Relaxed structures: IrAl2

In IrAl2, every Al atom was replaced by Cu, Ga or Ru. Each began in the structure of IrAl2, and the atoms and the lattice relaxed within its symmetry.

IrAl2 (Immm), relaxed in PBEsol (our DFT code):
{"group": "Immm", "cell": {"a": 2.909, "b": 3.604, "c": 7.995}, "sites": [["Al", "4i", 0, 0, 0.3381], ["Ir", "2a", 0, 0, 0]]}

IrAl2 (Immm), relaxed in rev-vdW-DF2 (VASP):
{"group": "Immm", "cell": {"a": 2.931, "b": 3.62, "c": 8.02}, "sites": [["Al", "4i", 0, 0, 0.3379], ["Ir", "2a", 0, 0, 0]]}

IrAl2 (Immm), relaxed in r2SCAN+SOC (our DFT code):
{"group": "Immm", "cell": {"a": 2.914, "b": 3.608, "c": 7.995}, "sites": [["Al", "4i", 0, 0, 0.3381], ["Ir", "2a", 0, 0, 0]]}

IrAl2 (Immm), relaxed in HSE06 (our DFT code):
{"group": "Immm", "cell": {"a": 2.912, "b": 3.594, "c": 7.997}, "sites": [["Al", "4i", 0, 0, 0.3386], ["Ir", "2a", 0, 0, 0]]}

IrCu2 (Immm), relaxed in PBEsol (our DFT code):
{"group": "Immm", "cell": {"a": 2.538, "b": 3.736, "c": 7.879}, "sites": [["Cu", "4i", 0, 0, 0.3321], ["Ir", "2a", 0, 0, 0]]}

IrCu2 (Immm), relaxed in r2SCAN+SOC (our DFT code):
{"group": "Immm", "cell": {"a": 2.549, "b": 3.769, "c": 7.885}, "sites": [["Cu", "4i", 0, 0, 0.3327], ["Ir", "2a", 0, 0, 0]]}

IrCu2 (Immm), relaxed in r2SCAN-L (VASP):
{"group": "Immm", "cell": {"a": 2.566, "b": 3.802, "c": 7.956}, "sites": [["Cu", "4i", 0, 0, 0.3325], ["Ir", "2a", 0, 0, 0]]}

IrCu2 (Immm), relaxed in HSE06 (our DFT code):
{"group": "Immm", "cell": {"a": 2.48, "b": 3.903, "c": 7.96}, "sites": [["Cu", "4i", 0, 0, 0.3337], ["Ir", "2a", 0, 0, 0]]}

IrGa2 (Immm), relaxed in PBEsol (our DFT code):
{"group": "Immm", "cell": {"a": 2.957, "b": 3.623, "c": 7.942}, "sites": [["Ga", "4i", 0, 0, 0.3369], ["Ir", "2a", 0, 0, 0]]}

IrGa2 (Immm), relaxed in rev-vdW-DF2 (VASP):
{"group": "Immm", "cell": {"a": 2.985, "b": 3.649, "c": 7.991}, "sites": [["Ga", "4i", 0, 0, 0.337], ["Ir", "2a", 0, 0, 0]]}

IrGa2 (Immm), relaxed in r2SCAN+SOC (our DFT code):
{"group": "Immm", "cell": {"a": 2.966, "b": 3.642, "c": 7.94}, "sites": [["Ga", "4i", 0, 0, 0.3369], ["Ir", "2a", 0, 0, 0]]}

IrGa2 (Immm), relaxed in r2SCAN-L (VASP):
{"group": "Immm", "cell": {"a": 2.99, "b": 3.651, "c": 7.977}, "sites": [["Ga", "4i", 0, 0, 0.3369], ["Ir", "2a", 0, 0, 0]]}

IrGa2 (Immm), relaxed in HSE06 (our DFT code):
{"group": "Immm", "cell": {"a": 2.956, "b": 3.637, "c": 7.967}, "sites": [["Ga", "4i", 0, 0, 0.3373], ["Ir", "2a", 0, 0, 0]]}

IrGa2 (Immm), relaxed in LDA (SIESTA):
{"group": "Immm", "cell": {"a": 2.95, "b": 3.59, "c": 7.906}, "sites": [["Ga", "4i", 0, 0, 0.3367], ["Ir", "2a", 0, 0, 0]]}

IrRu2 (Immm), relaxed in r2SCAN (our DFT code):
{"group": "Immm", "cell": {"a": 2.689, "b": 3.801, "c": 8.072}, "sites": [["Ir", "2a", 0, 0, 0], ["Ru", "4i", 0, 0, 0.3317]]}

IrRu2 (Immm), relaxed in PBEsol (our DFT code):
{"group": "Immm", "cell": {"a": 2.678, "b": 3.786, "c": 8.037}, "sites": [["Ir", "2a", 0, 0, 0], ["Ru", "4i", 0, 0, 0.3319]]}

IrRu2 (Immm), relaxed in r2SCAN+SOC (our DFT code):
{"group": "Immm", "cell": {"a": 2.689, "b": 3.803, "c": 8.073}, "sites": [["Ir", "2a", 0, 0, 0], ["Ru", "4i", 0, 0, 0.3318]]}

IrRu2 (Immm), relaxed in r2SCAN-L (VASP):
{"group": "Immm", "cell": {"a": 2.708, "b": 3.828, "c": 8.131}, "sites": [["Ir", "2a", 0, 0, 0], ["Ru", "4i", 0, 0, 0.3316]]}

IrRu2 (Immm), relaxed in HSE06 (our DFT code):
{"group": "Immm", "cell": {"a": 2.67, "b": 3.778, "c": 8.016}, "sites": [["Ir", "2a", 0, 0, 0], ["Ru", "4i", 0, 0, 0.332]]}

IrGa2 (Immm), held on the lattice of IrAl2, relaxed in r2SCAN (our DFT code):
{"group": "Immm", "cell": {"a": 2.915, "b": 3.603, "c": 8.006}, "sites": [["Ga", "4i", 0, 0, 0.3374], ["Ir", "2a", 0, 0, 0]]}

IrGa2 (Immm), held on the lattice of IrAl2, relaxed in PBEsol (our DFT code):
{"group": "Immm", "cell": {"a": 2.909, "b": 3.604, "c": 7.995}, "sites": [["Ga", "4i", 0, 0, 0.3373], ["Ir", "2a", 0, 0, 0]]}

IrGa2 (Immm), held on the lattice of IrAl2, relaxed in r2SCAN+SOC (our DFT code):
{"group": "Immm", "cell": {"a": 2.914, "b": 3.608, "c": 7.994}, "sites": [["Ga", "4i", 0, 0, 0.3373], ["Ir", "2a", 0, 0, 0]]}

IrGa2 (Immm), held on the lattice of IrAl2, relaxed in r2SCAN-L (VASP):
{"group": "Immm", "cell": {"a": 2.922, "b": 3.61, "c": 7.999}, "sites": [["Ga", "4i", 0, 0, 0.337], ["Ir", "2a", 0, 0, 0]]}

IrGa2 (Immm), held on the lattice of IrAl2, relaxed in HSE06 (our DFT code):
{"group": "Immm", "cell": {"a": 2.913, "b": 3.594, "c": 7.996}, "sites": [["Ga", "4i", 0, 0, 0.3375], ["Ir", "2a", 0, 0, 0]]}
